Relaxed structures from a DFT study of Pb on Bi's site in SrBi2Ta2O9 (Cmc21)

They can include metastable forms and reference structures, such as a clean host or a free molecule. Learned potentials proposed many of the starting structures, and made any amorphous part.

A periodic cell (Bi15O72PbSr8Ta16, charge -1), relaxed in r2SCAN:
112
Lattice="0 0 -11.1166 0 11.1055 -5.5583 12.5713 -2.7764 0" pbc="T T T"
O 10.463 8.409 -15.522
O 1.69 8.383 -15.397
O 6.301 8.392 -15.127
O 12.556 3.927 -14.092
O 8.623 4.557 -14.107
O 3.946 7.299 -14.112
Ta 10.469 4.182 -14.01
Ta 2.099 6.962 -14.012
Sr 0.001 9.737 -13.979
Bi 5.065 9.564 -13.571
Bi 5.043 4.001 -13.54
Bi 7.555 6.763 -13.534
O 2.056 5.481 -12.75
O 10.449 2.691 -12.745
O 10.476 8.24 -12.746
O 1.71 2.726 -12.606
O 10.876 5.494 -12.614
O 1.697 8.273 -12.615
O 6.346 2.734 -12.378
O 6.311 8.251 -12.352
O 6.271 5.484 -12.338
O 3.959 3.936 -11.379
O 8.616 1.005 -11.311
O 12.557 1.624 -11.288
O 8.624 6.58 -11.344
O 3.947 9.341 -11.316
O -0.001 9.952 -11.29
Sr 0.01 1.393 -11.194
Ta 10.467 1.38 -11.226
Ta 2.117 4.173 -11.232
Sr 0.002 6.931 -11.201
Ta 10.466 6.927 -11.228
Ta 2.106 9.707 -11.224
Pb 4.884 1.461 -10.84
Bi 7.488 4.273 -10.757
Bi 5.045 7.122 -10.776
Bi 7.552 -1.222 -10.75
O 10.445 2.859 -9.959
O 2.085 5.641 -9.958
O 10.473 8.406 -9.961
O 2.125 0.074 -9.936
O 10.867 0.055 -9.836
O 1.754 2.83 -9.835
O 10.868 5.601 -9.837
O 1.691 8.38 -9.835
O 6.258 5.64 -9.571
O 6.308 8.421 -9.565
O 6.279 0.012 -9.515
O 6.322 2.853 -9.511
O 3.946 7.313 -8.557
O 12.568 -1.621 -8.531
O 8.631 -1.029 -8.543
O 12.564 3.919 -8.514
O 8.623 4.554 -8.521
Ta 10.476 -1.373 -8.445
Ta 2.116 1.408 -8.425
O 3.943 1.771 -8.355
Sr 0.003 4.175 -8.428
Ta 10.466 4.181 -8.444
Ta 2.101 6.96 -8.444
Sr 0 9.732 -8.425
Bi 7.497 1.228 -8.043
Bi 5.038 3.946 -8.02
Bi 7.538 6.739 -7.99
Bi 5.053 9.536 -7.987
O 2.082 -0.089 -7.174
O 10.451 2.688 -7.185
O 2.109 5.466 -7.186
O 10.458 8.242 -7.192
O 10.874 -0.057 -7.052
O 10.883 5.499 -7.055
O 1.696 8.274 -7.054
O 1.654 2.728 -7.046
O 6.26 -0.075 -6.777
O 6.308 2.683 -6.77
O 6.274 5.441 -6.786
O 6.293 8.207 -6.786
O 3.935 3.769 -5.758
O 8.626 6.563 -5.782
O 3.947 9.316 -5.769
O 8.622 0.995 -5.743
Ta 10.46 1.377 -5.67
O 12.562 1.645 -5.731
Ta 2.096 4.153 -5.67
Ta 10.469 6.935 -5.673
Ta 2.108 9.716 -5.664
O 0.007 9.974 -5.743
Sr 12.569 -1.404 -5.64
Sr 12.569 4.158 -5.645
Bi 7.546 -1.189 -5.208
Bi 5.034 1.564 -5.224
Bi 7.538 4.323 -5.216
Bi 5.038 7.092 -5.209
O 2.113 0.079 -4.393
O 10.443 2.858 -4.402
O 2.103 5.635 -4.405
O 10.886 0.051 -4.279
O 1.688 2.829 -4.275
O 10.872 5.611 -4.283
O 6.265 0.093 -4.004
O 6.31 2.858 -4.023
O 6.283 5.634 -4.01
O 8.631 -1.018 -3.017
O 3.952 1.779 -2.996
Ta 10.471 -1.371 -2.893
O 0.006 1.146 -2.949
Ta 2.109 1.409 -2.887
Sr -0.001 4.181 -2.864
Bi 7.539 1.231 -2.423
O 2.121 -0.081 -1.621
O 10.865 -0.058 -1.496
O 6.325 -0.14 -1.257

A periodic cell (Bi15O72PbSr8Ta16, charge +1), relaxed in r2SCAN:
112
Lattice="0 0 -11.1166 0 11.1055 -5.5583 12.5713 -2.7764 0" pbc="T T T"
O 10.502 8.379 -15.526
O 1.672 8.337 -15.421
O 6.279 8.451 -15.092
O 8.622 4.532 -14.115
O 3.939 7.338 -14.142
Ta 10.468 4.171 -14.01
O 0.015 6.667 -14.035
Ta 2.091 6.931 -14.005
Sr -0.001 9.717 -14.005
Bi 5.003 4.016 -13.524
Bi 7.505 6.802 -13.512
Bi 4.987 9.576 -13.49
O 10.453 2.674 -12.751
O 2.223 5.42 -12.754
O 10.44 8.236 -12.764
O 1.65 2.699 -12.644
O 10.861 5.49 -12.629
O 1.705 8.253 -12.626
O 6.32 2.751 -12.304
O 6.242 5.492 -12.306
O 6.276 8.252 -12.32
O 8.603 1.009 -11.314
O 3.92 3.497 -11.325
O 0.038 4.412 -11.316
O 8.615 6.582 -11.316
O 3.951 9.326 -11.323
O 0.004 9.97 -11.336
Sr 12.545 -1.431 -11.231
Ta 10.441 1.362 -11.243
Ta 2.066 4.112 -11.24
Sr 12.559 4.151 -11.226
Ta 10.476 6.938 -11.243
Ta 2.095 9.703 -11.244
Bi 5.011 7.135 -10.75
Bi 7.475 -1.176 -10.732
Pb 5.213 1.692 -10.701
Bi 7.608 4.434 -10.72
O 2.001 0.019 -9.984
O 10.454 2.837 -9.975
O 2.202 5.586 -9.977
O 10.448 8.402 -9.968
O 10.884 0.03 -9.863
O 1.643 2.799 -9.86
O 10.888 5.594 -9.869
O 1.699 8.355 -9.868
O 6.233 0.143 -9.526
O 6.424 2.959 -9.451
O 6.269 5.68 -9.526
O 6.265 8.436 -9.541
O 3.948 1.657 -8.865
O 8.602 -1.043 -8.609
O 8.647 4.606 -8.574
O 0.009 6.66 -8.563
Ta 10.443 -1.384 -8.473
O 0.019 1.143 -8.483
Ta 2.076 1.369 -8.498
Ta 10.479 4.171 -8.467
Ta 2.09 6.93 -8.47
Sr 12.568 6.94 -8.452
O 3.939 7.362 -8.514
Sr 12.563 1.367 -8.425
Bi 5.095 4.075 -7.957
Bi 7.54 6.837 -7.953
Bi 4.933 9.518 -7.955
Bi 7.541 1.258 -7.893
O 2.179 -0.114 -7.224
O 10.439 2.685 -7.2
O 2.12 5.446 -7.201
O 10.426 8.227 -7.196
O 10.827 -0.07 -7.08
O 1.827 2.686 -7.089
O 10.882 5.472 -7.072
O 1.668 8.239 -7.084
O 6.255 -0.085 -6.754
O 6.286 5.49 -6.782
O 6.282 8.301 -6.77
O 6.283 2.694 -6.742
O 0.001 4.347 -5.793
O 8.616 6.542 -5.761
O 12.552 7.15 -5.801
O 3.917 9.291 -5.775
Sr 12.569 -1.382 -5.671
O 8.606 1.03 -5.749
Ta 10.467 1.368 -5.68
O 3.983 3.818 -5.703
Ta 2.127 4.14 -5.677
Sr 12.568 4.113 -5.657
Ta 10.475 6.906 -5.687
Ta 2.058 9.669 -5.691
Bi 7.507 -1.205 -5.156
Bi 7.543 4.374 -5.154
Bi 4.991 7.153 -5.156
Bi 4.997 1.595 -5.145
O 2.107 0.068 -4.423
O 10.499 2.837 -4.407
O 2.087 5.61 -4.409
O 10.848 0.031 -4.297
O 1.688 2.803 -4.312
O 10.886 5.573 -4.297
O 6.239 0.1 -3.958
O 6.248 5.651 -3.97
O 6.293 2.871 -3.939
O 12.556 -1.649 -2.972
O 8.596 -1.006 -2.957
O 3.926 1.797 -3.002
Ta 10.448 -1.382 -2.896
Ta 2.081 1.389 -2.899
Sr 12.557 1.374 -2.895
Bi 7.473 1.235 -2.407
O 2.128 -0.117 -1.656
O 10.869 -0.061 -1.509
O 6.074 0.071 -1.114

A periodic cell (Bi15O72PbSr8Ta16, atomic moments summing to 0.8 μB), relaxed in r2SCAN:
112
Lattice="0 0 -11.1166 0 11.1055 -5.5583 12.5713 -2.7764 0" pbc="T T T"
O 10.46 8.405 -15.529
O 1.694 8.37 -15.405
O 6.294 8.42 -15.115
O 8.622 4.551 -14.103
O 0.001 6.689 -14.075
O 3.949 7.321 -14.112
Ta 10.47 4.178 -14.009
Ta 2.102 6.952 -14.011
Sr 0.001 9.725 -13.99
Bi 5.034 3.993 -13.532
Bi 7.537 6.768 -13.526
Bi 5.03 9.554 -13.532
O 10.452 2.683 -12.751
O 10.458 8.237 -12.755
O 2.132 5.455 -12.749
O 1.681 2.714 -12.623
O 10.874 5.492 -12.619
O 1.7 8.267 -12.619
O 6.33 2.718 -12.342
O 6.265 5.473 -12.324
O 6.299 8.245 -12.334
O 8.613 1.004 -11.323
O 3.939 3.727 -11.331
O 0.002 4.409 -11.301
O 8.623 6.565 -11.334
O 3.95 9.338 -11.323
O 0 9.961 -11.306
Sr 12.562 -1.403 -11.209
Ta 10.458 1.375 -11.232
Ta 2.084 4.146 -11.234
Sr -0.001 6.931 -11.21
Ta 10.475 6.933 -11.234
Ta 2.102 9.705 -11.233
Bi 5.032 7.127 -10.755
Bi 7.526 -1.207 -10.748
Pb 5.063 1.598 -10.74
Bi 7.559 4.356 -10.739
O 2.104 0.065 -9.964
O 10.445 2.856 -9.968
O 2.128 5.623 -9.968
O 10.453 8.409 -9.968
O 10.872 0.049 -9.846
O 1.689 2.819 -9.846
O 10.877 5.601 -9.848
O 1.696 8.374 -9.847
O 6.276 5.665 -9.556
O 6.291 8.434 -9.554
O 6.265 0.073 -9.522
O 6.38 2.906 -9.487
O 8.617 -1.021 -8.559
O 3.951 1.766 -8.572
Ta 10.464 -1.376 -8.456
O 0.001 1.142 -8.526
Ta 2.095 1.396 -8.461
Ta 10.475 4.179 -8.453
O 8.634 4.583 -8.543
O 0 6.685 -8.532
Ta 2.1 6.951 -8.454
O 3.947 7.328 -8.542
Sr 12.567 1.391 -8.427
Sr 0.001 9.726 -8.433
Bi 7.534 1.233 -7.964
Bi 5.057 3.995 -7.985
Bi 7.546 6.777 -7.969
Bi 5.012 9.538 -7.972
O 2.119 -0.091 -7.194
O 10.444 2.685 -7.195
O 2.116 5.46 -7.193
O 10.45 8.234 -7.195
O 10.865 -0.062 -7.062
O 1.707 2.711 -7.064
O 10.885 5.489 -7.06
O 1.686 8.264 -7.065
O 6.263 -0.085 -6.767
O 6.299 2.682 -6.757
O 6.282 5.46 -6.779
O 6.292 8.242 -6.774
O 8.618 1.008 -5.759
O 12.568 1.625 -5.751
O 3.951 3.777 -5.764
O 8.623 6.552 -5.772
O 3.94 9.308 -5.774
Sr 12.57 -1.397 -5.651
Ta 10.467 1.376 -5.674
Ta 2.105 4.149 -5.676
Ta 10.473 6.926 -5.676
O 12.57 7.181 -5.748
Ta 2.096 9.701 -5.677
Sr 0.001 6.925 -5.646
Bi 7.536 -1.205 -5.189
Bi 5.023 1.57 -5.187
Bi 7.543 4.344 -5.187
Bi 5.024 7.118 -5.193
O 2.111 0.077 -4.406
O 10.458 2.854 -4.408
O 2.113 5.625 -4.406
O 10.869 0.047 -4.286
O 1.691 2.822 -4.289
O 10.874 5.599 -4.286
O 6.264 0.097 -3.989
O 6.299 2.867 -3.99
O 6.269 5.642 -3.993
O 12.566 -1.637 -2.965
O 8.617 -1.007 -2.986
O 3.943 1.779 -2.993
Ta 10.466 -1.375 -2.893
Ta 2.098 1.402 -2.894
Sr 12.566 1.394 -2.876
Bi 7.528 1.219 -2.414
O 2.118 -0.096 -1.637
O 10.869 -0.059 -1.501
O 6.245 -0.079 -1.21

A periodic cell (Bi35O162PbSr18Ta36, charge -1), relaxed in r2SCAN:
252
Lattice="12.5713 8.3291 0 12.5713 -8.3291 0 0 0 -16.6749" pbc="T T T"
Pb 4.902 1.456 -16.401
Bi 7.556 -1.223 -16.306
Bi 17.613 -1.241 -16.325
Bi 20.118 1.547 -16.309
Bi 7.5 4.256 -16.307
Bi 17.602 4.323 -16.319
O 10.464 -2.696 -15.526
O 14.67 -2.687 -15.52
O 2.134 0.072 -15.495
O 23.032 0.08 -15.523
O 10.459 2.856 -15.519
O 14.681 2.855 -15.527
O 10.869 -5.496 -15.4
O 14.344 -5.498 -15.395
O 10.882 0.056 -15.399
O 14.269 0.059 -15.401
O 10.881 5.61 -15.402
O 14.271 5.607 -15.399
O 6.309 -2.718 -15.123
O 18.835 -2.704 -15.127
O 6.279 0.006 -15.064
O 18.877 0.074 -15.123
O 6.334 2.846 -15.053
O 18.843 2.85 -15.12
O 12.563 -7.169 -14.095
O 12.576 -1.631 -14.081
O 8.635 -1.028 -14.113
O 16.521 -1.003 -14.112
O 21.197 1.771 -14.122
O 12.577 3.92 -14.085
O 16.525 4.524 -14.136
O 8.633 4.556 -14.088
Ta 10.479 -6.926 -14.012
Sr 12.579 -4.156 -13.997
Ta 10.477 -1.376 -14.011
Ta 14.675 -1.374 -14.01
Ta 2.124 1.407 -13.988
Sr 12.575 1.402 -13.986
Ta 10.476 4.182 -14.012
Ta 14.68 4.178 -14.015
Sr 12.581 6.961 -13.987
O 3.95 1.764 -13.898
Bi 17.605 -4.387 -13.578
Bi 5.07 -1.535 -13.576
Bi 7.501 1.237 -13.602
Bi 7.541 -4.344 -13.542
Bi 20.112 -1.589 -13.547
Bi 17.608 1.199 -13.543
O 10.464 -2.858 -12.744
O 14.687 -2.856 -12.74
O 2.07 -0.083 -12.726
O 23.036 -0.076 -12.74
O 10.465 2.7 -12.738
O 14.693 2.695 -12.747
O 10.874 -5.605 -12.62
O 14.22 -5.597 -12.611
O 10.876 -0.051 -12.619
O 14.268 -0.054 -12.621
O 10.887 5.501 -12.622
O 14.281 5.494 -12.618
O 6.316 -2.851 -12.351
O 18.841 -2.88 -12.341
O 6.263 -0.07 -12.332
O 18.878 -0.098 -12.341
O 6.31 2.689 -12.317
O 18.84 2.686 -12.344
O 8.624 -4.553 -11.338
O 16.507 -4.572 -11.311
O 12.56 -3.908 -11.29
O 3.951 -1.766 -11.301
O 21.198 -1.781 -11.348
O 8.626 1.004 -11.287
O 16.521 0.995 -11.345
O 12.582 1.635 -11.303
O 12.564 7.177 -11.29
Sr 12.567 -6.958 -11.209
Ta 10.473 -4.174 -11.234
Ta 14.672 -4.181 -11.235
Sr 12.574 -1.394 -11.21
Ta 10.461 1.377 -11.234
Ta 14.674 1.379 -11.237
Sr 12.572 4.154 -11.212
Ta 10.472 6.927 -11.236
Ta 14.68 6.927 -11.23
Bi 7.549 -1.184 -10.772
Bi 17.612 -1.214 -10.766
Bi 5.028 1.566 -10.784
Bi 20.111 1.574 -10.759
Bi 7.532 4.332 -10.775
Bi 17.61 4.367 -10.768
O 10.445 -2.693 -9.964
O 14.686 -2.695 -9.966
O 2.114 0.077 -9.955
O 23.019 0.078 -9.963
O 10.465 2.858 -9.961
O 14.696 2.858 -9.967
O 10.873 -5.498 -9.842
O 14.256 -5.5 -9.838
O 10.889 0.056 -9.842
O 14.274 0.057 -9.843
O 10.87 5.606 -9.841
O 14.26 5.604 -9.842
O 6.312 -2.674 -9.565
O 18.846 -2.687 -9.566
O 6.271 0.096 -9.559
O 18.874 0.094 -9.563
O 6.296 2.868 -9.566
O 18.841 2.876 -9.563
O 8.629 -0.989 -8.559
O 16.524 -1.005 -8.558
O 21.195 1.777 -8.559
O 16.522 4.561 -8.57
O 12.567 -7.188 -8.527
Ta 10.472 -6.927 -8.458
Ta 14.675 -6.923 -8.457
O 12.574 -1.633 -8.529
Ta 10.472 -1.369 -8.46
Ta 14.677 -1.374 -8.46
O 3.945 1.783 -8.543
O 12.576 3.921 -8.525
Ta 10.469 4.18 -8.457
Ta 14.677 4.182 -8.46
O 8.624 4.549 -8.542
Sr 12.572 -4.151 -8.438
Sr 12.574 1.402 -8.44
Sr 12.573 6.952 -8.438
Bi 7.54 -4.339 -7.983
Bi 17.603 -4.343 -7.992
Bi 5.043 -1.557 -7.986
Bi 20.117 -1.572 -7.984
Bi 7.539 1.219 -7.994
Bi 17.606 1.207 -7.98
O 10.461 -2.853 -7.188
O 14.689 -2.854 -7.189
O 2.115 -0.074 -7.18
O 23.029 -0.077 -7.185
O 10.458 2.7 -7.185
O 14.694 2.699 -7.19
O 10.88 -5.606 -7.067
O 14.262 -5.605 -7.064
O 10.88 -0.052 -7.065
O 14.27 -0.053 -7.067
O 10.882 5.5 -7.064
O 14.274 5.5 -7.065
O 6.303 -2.868 -6.788
O 18.845 -2.869 -6.784
O 6.277 -0.084 -6.787
O 18.876 -0.096 -6.783
O 6.305 2.689 -6.796
O 18.847 2.682 -6.784
O 8.628 -4.552 -5.781
O 16.521 -4.55 -5.791
O 12.576 -3.919 -5.753
O 3.952 -1.772 -5.779
O 21.202 -1.769 -5.788
O 8.627 1.005 -5.781
O 16.522 1.002 -5.783
O 12.575 1.638 -5.756
O 12.577 7.188 -5.754
Sr 12.578 -6.949 -5.655
Ta 10.475 -4.177 -5.681
Ta 14.677 -4.175 -5.681
Sr 12.573 -1.397 -5.66
Ta 10.474 1.379 -5.679
Ta 14.676 1.38 -5.682
Sr 12.576 4.157 -5.657
Ta 10.477 6.93 -5.679
Ta 14.678 6.931 -5.679
Bi 7.553 -1.2 -5.197
Bi 17.613 -1.213 -5.193
Bi 5.041 1.567 -5.207
Bi 20.116 1.568 -5.197
Bi 7.548 4.34 -5.207
Bi 17.609 4.346 -5.199
O 10.466 -2.699 -4.412
O 14.69 -2.694 -4.411
O 2.118 0.075 -4.4
O 23.042 0.081 -4.407
O 10.462 2.859 -4.406
O 14.686 2.858 -4.41
O 10.883 -5.497 -4.288
O 14.277 -5.495 -4.284
O 10.878 0.061 -4.287
O 14.268 0.061 -4.289
O 10.884 5.611 -4.285
O 14.268 5.609 -4.286
O 6.306 -2.677 -4.005
O 18.861 -2.68 -4.005
O 6.277 0.099 -4.005
O 18.873 0.1 -4.003
O 6.322 2.862 -4.029
O 18.85 2.876 -4.003
O 12.584 -7.175 -2.969
O 12.567 -1.621 -2.991
O 8.631 -1.021 -3.032
O 16.52 -1.01 -2.993
O 3.963 1.766 -3.014
O 21.205 1.772 -3.002
O 12.574 3.922 -2.969
O 16.524 4.541 -3.012
O 8.633 4.559 -3.005
Ta 10.483 -6.925 -2.898
Ta 14.689 -6.924 -2.898
Sr 12.581 -4.151 -2.872
Ta 10.475 -1.375 -2.904
Ta 14.667 -1.368 -2.904
Sr 12.571 1.403 -2.876
Ta 10.478 4.182 -2.897
Ta 14.677 4.183 -2.898
Sr 12.582 6.96 -2.87
Bi 7.551 -4.344 -2.412
Bi 17.623 -4.32 -2.419
Bi 5.054 -1.56 -2.421
Bi 20.138 -1.561 -2.405
Bi 7.545 1.237 -2.415
Bi 17.605 1.209 -2.414
O 10.469 -2.854 -1.629
O 14.628 -2.835 -1.631
O 2.127 -0.068 -1.616
O 23.051 -0.075 -1.63
O 10.452 2.7 -1.626
O 14.685 2.703 -1.629
O 10.884 -5.606 -1.507
O 14.297 -5.601 -1.502
O 10.867 -0.055 -1.506
O 14.261 -0.047 -1.511
O 10.887 5.501 -1.505
O 14.279 5.503 -1.506
O 6.35 2.736 -1.258
O 6.3 -2.886 -1.224
O 18.853 -2.849 -1.217
O 6.321 -0.127 -1.248
O 18.876 -0.094 -1.22
O 18.854 2.673 -1.224
O 16.543 -4.393 -0.276
O 8.629 -4.555 -0.226
O 12.571 -3.937 -0.176
O 3.956 -1.78 -0.21
O 21.205 -1.742 -0.243
O 8.623 1.007 -0.195
O 16.519 1.011 -0.231
O 12.57 1.636 -0.195
O 12.588 7.194 -0.188
Sr 12.593 -6.939 -0.084
Ta 10.478 -4.176 -0.117
Ta 14.696 -4.161 -0.122
Ta 2.11 -1.395 -0.11
Sr 12.576 -1.403 -0.093
Ta 10.474 1.377 -0.115
Ta 14.673 1.376 -0.12
Sr 12.58 4.157 -0.091
Ta 10.474 6.932 -0.117

A periodic cell (Bi35O162PbSr18Ta36, charge +1), relaxed in r2SCAN:
252
Lattice="12.5713 8.3291 0 12.5713 -8.3291 0 0 0 -16.6749" pbc="T T T"
Bi 7.5 -1.175 -16.274
Bi 17.596 -1.164 -16.288
Bi 20.099 1.595 -16.304
Bi 7.613 4.447 -16.265
Bi 17.592 4.368 -16.276
Pb 5.214 1.704 -16.242
O 10.475 -2.701 -15.515
O 14.743 -2.73 -15.513
O 2.014 0.039 -15.527
O 23.064 0.086 -15.506
O 14.683 2.85 -15.506
O 10.443 2.864 -15.511
O 10.893 -5.5 -15.396
O 14.205 -5.509 -15.398
O 14.275 0.043 -15.399
O 10.871 0.059 -15.391
O 10.879 5.612 -15.399
O 14.247 5.59 -15.403
O 6.285 -2.645 -15.085
O 18.849 -2.631 -15.077
O 18.866 0.133 -15.094
O 6.241 0.152 -15.083
O 18.843 2.899 -15.091
O 6.428 2.977 -15
O 3.954 1.68 -14.417
O 12.579 -1.637 -14.088
O 8.614 -1.016 -14.143
O 16.524 -0.991 -14.097
O 21.195 1.776 -14.099
O 12.567 3.919 -14.072
O 8.647 4.621 -14.101
O 16.514 4.562 -14.108
O 12.606 -7.18 -14.032
Ta 10.459 -6.916 -14.003
Ta 14.649 -6.945 -14.043
Sr 12.58 -4.15 -13.967
Ta 10.466 -1.372 -14.011
Ta 14.678 -1.376 -14.006
Sr 12.574 1.395 -13.987
Ta 10.485 4.188 -13.996
Ta 14.666 4.182 -14.004
Sr 12.575 6.954 -13.985
Bi 7.535 -4.312 -13.504
Bi 17.674 -4.249 -13.498
Bi 5.003 -1.544 -13.477
Bi 20.135 -1.501 -13.497
Bi 17.598 1.239 -13.504
Bi 7.559 1.253 -13.442
O 2.184 -0.078 -12.752
O 14.702 -2.854 -12.732
O 10.459 -2.85 -12.734
O 23.028 -0.075 -12.741
O 10.437 2.701 -12.735
O 14.684 2.7 -12.733
O 10.878 -5.604 -12.617
O 14.401 -5.618 -12.634
O 10.864 -0.055 -12.618
O 14.272 -0.058 -12.615
O 10.894 5.506 -12.606
O 14.27 5.506 -12.617
O 6.29 -2.86 -12.308
O 18.87 -2.839 -12.321
O 6.266 -0.083 -12.306
O 18.867 -0.07 -12.309
O 6.293 2.694 -12.29
O 18.843 2.7 -12.313
O 8.63 -4.543 -11.322
O 16.56 -4.497 -11.256
O 12.591 -3.948 -11.324
O 3.952 -1.778 -11.315
O 21.204 -1.758 -11.323
O 8.622 1.014 -11.316
O 16.517 1.01 -11.313
O 12.565 1.634 -11.307
O 12.588 7.209 -11.313
Sr 12.593 -6.925 -11.207
Ta 10.477 -4.173 -11.226
Ta 14.707 -4.166 -11.218
Ta 2.101 -1.391 -11.223
Sr 12.574 -1.405 -11.206
Ta 10.481 1.381 -11.221
Ta 14.669 1.378 -11.224
Sr 12.58 4.158 -11.2
Ta 10.482 6.939 -11.224
Bi 7.531 -1.209 -10.717
Bi 17.593 -1.191 -10.719
Bi 5.023 1.592 -10.689
Bi 20.115 1.576 -10.728
Bi 17.595 4.343 -10.726
Bi 7.558 4.359 -10.696
O 10.479 -2.696 -9.955
O 14.677 -2.688 -9.953
O 2.126 0.09 -9.96
O 23.042 0.087 -9.955
O 10.458 2.859 -9.954
O 14.68 2.858 -9.954
O 10.881 -5.495 -9.837
O 14.283 -5.497 -9.838
O 10.875 0.056 -9.834
O 14.261 0.059 -9.833
O 10.885 5.613 -9.838
O 14.27 5.614 -9.835
O 6.293 -2.679 -9.529
O 18.842 -2.667 -9.532
O 6.265 0.101 -9.521
O 18.87 0.108 -9.53
O 6.315 2.88 -9.505
O 18.842 2.878 -9.533
O 8.628 4.562 -8.552
O 12.577 -7.176 -8.516
O 12.572 -1.626 -8.509
O 8.624 -1.003 -8.544
O 16.516 -0.992 -8.546
O 3.952 1.781 -8.527
O 21.197 1.781 -8.546
O 12.568 3.924 -8.516
O 16.517 4.552 -8.532
Ta 10.473 -6.918 -8.446
Ta 14.669 -6.922 -8.44
Sr 12.576 -4.149 -8.425
Ta 10.473 -1.37 -8.443
Ta 14.666 -1.368 -8.441
Sr 12.57 1.4 -8.417
Ta 10.479 4.183 -8.443
Ta 14.669 4.181 -8.443
Sr 12.571 6.96 -8.421
Bi 7.539 -4.329 -7.952
Bi 17.597 1.229 -7.954
Bi 17.6 -4.327 -7.937
Bi 5.022 -1.557 -7.948
Bi 20.109 -1.543 -7.948
Bi 7.538 1.215 -7.933
O 10.451 -2.852 -7.175
O 14.693 -2.852 -7.173
O 2.114 -0.082 -7.181
O 23.023 -0.074 -7.176
O 10.452 2.7 -7.172
O 14.681 2.698 -7.173
O 10.874 -5.598 -7.056
O 14.269 -5.6 -7.055
O 10.871 -0.051 -7.051
O 10.872 5.505 -7.056
O 14.26 5.5 -7.055
O 14.266 -0.051 -7.049
O 6.295 -2.862 -6.751
O 18.84 -2.853 -6.754
O 18.868 -0.077 -6.757
O 18.837 2.697 -6.756
O 6.263 -0.091 -6.742
O 6.298 2.694 -6.735
O 8.619 -4.544 -5.761
O 3.941 -1.776 -5.76
O 21.186 -1.778 -5.76
O 16.519 1.007 -5.758
O 16.517 -4.552 -5.741
Ta 10.467 -4.167 -5.666
Ta 14.666 -4.173 -5.662
O 12.567 -3.909 -5.735
O 8.618 1.002 -5.745
Ta 10.465 1.377 -5.661
Ta 14.669 1.376 -5.661
O 12.569 1.63 -5.724
Ta 10.464 6.934 -5.667
Ta 14.664 6.929 -5.668
O 12.563 7.189 -5.733
Sr 12.564 -6.946 -5.646
Sr 12.57 -1.391 -5.633
Sr 12.563 4.155 -5.643
Bi 7.518 -1.211 -5.159
Bi 17.591 -1.193 -5.181
Bi 5.013 1.575 -5.166
Bi 20.111 1.579 -5.174
Bi 17.589 4.346 -5.189
Bi 7.535 4.355 -5.171
O 10.444 -2.69 -4.388
O 14.684 -2.698 -4.388
O 2.115 0.083 -4.404
O 23.008 0.081 -4.394
O 10.444 2.856 -4.395
O 14.693 2.86 -4.396
O 10.871 -5.496 -4.279
O 14.251 -5.5 -4.284
O 10.869 0.05 -4.267
O 14.275 0.052 -4.267
O 10.862 5.604 -4.279
O 14.259 5.606 -4.279
O 6.274 -2.685 -3.977
O 18.817 -2.688 -3.97
O 6.251 0.089 -3.955
O 18.871 0.096 -3.977
O 18.833 2.879 -3.979
O 6.289 2.873 -3.949
O 12.558 -7.196 -2.967
O 16.522 -0.99 -2.983
O 3.928 1.809 -2.995
O 21.186 1.8 -2.984
O 12.562 3.92 -2.961
O 8.608 4.553 -2.985
O 16.505 4.588 -2.96
Ta 10.46 -6.918 -2.892
Ta 14.657 -6.928 -2.893
Sr 12.563 -4.15 -2.878
O 12.578 -1.637 -2.93
Ta 10.458 -1.367 -2.876
Ta 14.679 -1.377 -2.876
O 8.605 -0.992 -2.934
Sr 12.569 1.394 -2.859
Ta 10.454 4.179 -2.889
Ta 14.654 4.176 -2.89
Sr 12.551 6.949 -2.878
Bi 7.518 -4.307 -2.409
Bi 17.589 -4.318 -2.415
Bi 4.956 -1.583 -2.389
Bi 20.086 -1.546 -2.4
Bi 7.495 1.216 -2.392
Bi 17.595 1.236 -2.404
O 10.463 -2.855 -1.612
O 14.77 -2.88 -1.609
O 2.12 -0.087 -1.63
O 23.007 -0.066 -1.614
O 10.448 2.697 -1.617
O 14.682 2.693 -1.622
O 10.876 -5.598 -1.497
O 14.22 -5.612 -1.515
O 14.272 -0.062 -1.487
O 10.869 -0.049 -1.489
O 10.841 5.499 -1.497
O 14.238 5.491 -1.506
O 6.291 -2.811 -1.203
O 18.821 -2.841 -1.187
O 18.871 -0.057 -1.2
O 6.306 2.731 -1.178
O 18.828 2.719 -1.203
O 6.101 0.051 -1.118
O 16.491 -4.825 -0.186
O 8.62 -4.529 -0.198
O 12.602 -3.907 -0.19
O 3.921 -1.791 -0.216
O 21.181 -1.738 -0.177
O 8.607 1.01 -0.202
O 16.52 1.016 -0.207
O 12.567 1.633 -0.174
O 12.547 7.17 -0.221
Sr 12.551 -6.967 -0.104
Ta 10.462 -4.176 -0.11
Ta 14.639 -4.207 -0.11
Sr 12.567 -1.387 -0.085
Ta 10.456 1.382 -0.105
Ta 14.667 1.381 -0.107
Sr 12.554 4.15 -0.092
Ta 10.476 6.94 -0.111
Ta 14.642 6.914 -0.122
